Relaxed structures: Ca4Mg3

One point defect at a time was put into Ca4Mg3: Ca-on-Mg antisite; Ca vacancy (next to 2 Ca and 6 Mg); Ca interstitial. The perfect cell has 28 atoms. Its lattice was held, and the atoms relaxed.

Ca4Mg3 (R-3), relaxed in PBEsol:
{"group": "R-3", "cell": {"a": 14.897, "c": 6.918}, "sites": [["Ca", "3a", 0, 0, 0], ["Ca", "3b", 0, 0, 0.5], ["Ca", "18f", 0.0507, 0.802, 0.1734], ["Mg", "18f", 0.0487, 0.8157, 0.6779]]}

A neutral Ca-on-Mg antisite in Ca4Mg3 (R-3), 28-atom cell, relaxed in r2SCAN:
28
Lattice="-7.545 4.3561 -4.6708 0 8.7122 4.6708 7.545 4.3561 -4.6708" pbc="T T T"
Ca -0.187 8.644 -5.833
Mg 2.19 6.401 -4.667
Mg 1.036 11.644 -4.658
Mg -3.238 8.018 -4.521
Ca -0.945 5.48 -3.586
Ca -2.262 11.282 -3.556
Ca 4.169 3.698 -3.473
Ca -6.561 7.711 -3.506
Ca 2.229 14.72 -3.48
Ca 3.399 9.383 -3.385
Mg 5.403 6.746 -2.4
Ca 0.007 8.725 -2.356
Mg -1.016 14.328 -2.439
Mg 1.063 2.989 -2.261
Ca -4.354 5.044 -2.323
Mg -5.444 10.709 -2.285
Mg 4.435 12.432 -2.24
Ca -4.142 13.731 -1.3
Ca -2.153 2.502 -1.176
Ca 6.428 9.799 -1.191
Ca 2.254 6.119 -1.139
Ca -3.341 8.234 -1.075
Ca 1.131 11.949 -1.128
Mg -1.118 5.726 -0.135
Mg 3.127 9.332 -0.033
Mg -2.129 11.216 -0.025
Ca -7.51 13.016 -0.019
Ca -0.017 8.718 1.135

A neutral Ca-on-Mg antisite in Ca4Mg3 (R-3), 28-atom cell, relaxed in PBEsol:
28
Lattice="-7.4483 4.3003 -4.612 0 8.6006 4.612 7.4483 4.3003 -4.612" pbc="T T T"
Ca -0.182 8.53 -5.752
Mg 2.164 6.306 -4.603
Mg 1.022 11.506 -4.598
Mg -3.206 7.916 -4.466
Ca -0.944 5.418 -3.547
Ca -6.476 7.604 -3.457
Ca -2.231 11.129 -3.513
Ca 4.124 3.652 -3.419
Ca 3.353 9.264 -3.361
Ca 2.201 14.534 -3.434
Mg 5.329 6.667 -2.365
Mg -1.005 14.137 -2.412
Ca -4.305 4.973 -2.311
Ca 0.01 8.616 -2.318
Mg -5.369 10.559 -2.253
Mg 1.054 2.969 -2.232
Mg 4.369 12.273 -2.205
Ca -4.096 13.553 -1.291
Ca -2.124 2.475 -1.165
Ca 6.348 9.679 -1.185
Ca 2.22 6.046 -1.12
Ca -3.294 8.117 -1.056
Ca 1.117 11.795 -1.109
Mg -1.095 5.647 -0.133
Mg 3.102 9.214 -0.042
Mg -2.107 11.074 -0.032
Ca -7.412 12.853 -0.01
Ca -0.015 8.61 1.129

A neutral Ca vacancy (next to 2 Ca and 6 Mg) in Ca4Mg3 (R-3), 28-atom cell, relaxed in r2SCAN:
{"group": "R-3", "cell": {"a": 15.09, "c": 14.012}, "sites": [["Ca", "3a", 0, 0, 0], ["Ca", "6c", 0, 0, 0.2939], ["Ca", "18f", 0.0413, 0.2586, 0.6737], ["Ca", "18f", 0.0576, 0.2453, 0.1716], ["Mg", "18f", 0.0348, 0.2062, 0.4334], ["Mg", "18f", 0.0557, 0.2341, 0.9152]]}

A neutral Ca vacancy (next to 2 Ca and 6 Mg) in Ca4Mg3 (R-3), 28-atom cell, relaxed in PBEsol:
{"group": "R-3", "cell": {"a": 14.897, "c": 13.836}, "sites": [["Ca", "3a", 0, 0, 0], ["Ca", "6c", 0, 0, 0.2939], ["Ca", "18f", 0.0407, 0.2576, 0.6733], ["Ca", "18f", 0.0572, 0.2447, 0.171], ["Mg", "18f", 0.0348, 0.2079, 0.4321], ["Mg", "18f", 0.0559, 0.2353, 0.9153]]}

A neutral Ca interstitial in Ca4Mg3 (R-3), 28-atom cell, relaxed in r2SCAN:
29
Lattice="-7.545 4.3561 -4.6708 0 8.7122 4.6708 7.545 4.3561 -4.6708" pbc="T T T"
Mg -1.806 8.02 -5.851
Ca -4.329 5.343 -5.728
Ca 0.791 9.467 -5.582
Ca 7.187 4.33 -4.391
Mg 2.037 6.396 -4.423
Mg 0.857 12.467 -4.408
Mg -3.63 8.139 -3.809
Ca -1.053 5.475 -3.739
Ca 3.746 3.64 -3.588
Ca -2.196 11.233 -3.582
Ca -6.763 7.638 -3.421
Ca 3.306 9.38 -3.243
Ca 2.142 15.223 -3.046
Mg -1.166 14.247 -2.582
Mg -3.997 5.288 -2.414
Mg 5.319 6.611 -2.314
Ca -0.268 8.525 -2.279
Mg 0.741 3.132 -2.212
Ca -5.469 10.721 -2.072
Mg 4.174 12.655 -2.093
Ca 6.07 9.893 -1.27
Ca -2.397 2.723 -1.064
Ca 2.207 6.026 -1.087
Ca 0.952 11.838 -1.133
Ca -3.526 8.056 -0.636
Mg -1.113 5.761 -0.128
Mg -2.366 11.251 -0.013
Mg 2.949 9.173 0.16
Ca -0.271 8.878 1.296

A neutral Ca interstitial in Ca4Mg3 (R-3), 28-atom cell, relaxed in PBEsol:
29
Lattice="-7.4483 4.3003 -4.612 0 8.6006 4.612 7.4483 4.3003 -4.612" pbc="T T T"
Mg -1.822 7.925 -5.775
Ca -4.281 5.272 -5.647
Ca 0.762 9.319 -5.526
Mg 2.022 6.314 -4.366
Mg 0.865 12.284 -4.361
Ca 7.097 4.267 -4.334
Ca -1.043 5.419 -3.685
Mg -3.598 8.042 -3.721
Ca 3.694 3.586 -3.55
Ca -2.166 11.083 -3.55
Ca -6.685 7.535 -3.38
Ca 3.26 9.279 -3.222
Ca 2.127 15.02 -3.02
Mg -1.154 14.055 -2.547
Mg -3.947 5.217 -2.357
Mg 5.233 6.544 -2.308
Mg 0.74 3.094 -2.189
Ca -0.235 8.429 -2.242
Mg 4.117 12.481 -2.059
Ca -5.407 10.587 -2.046
Ca 5.997 9.763 -1.253
Ca -2.353 2.676 -1.067
Ca 2.182 5.939 -1.064
Ca 0.931 11.697 -1.112
Ca -3.452 7.979 -0.613
Mg -1.099 5.687 -0.127
Mg -2.326 11.124 -0.026
Mg 2.911 9.056 0.147
Ca -0.269 8.763 1.286
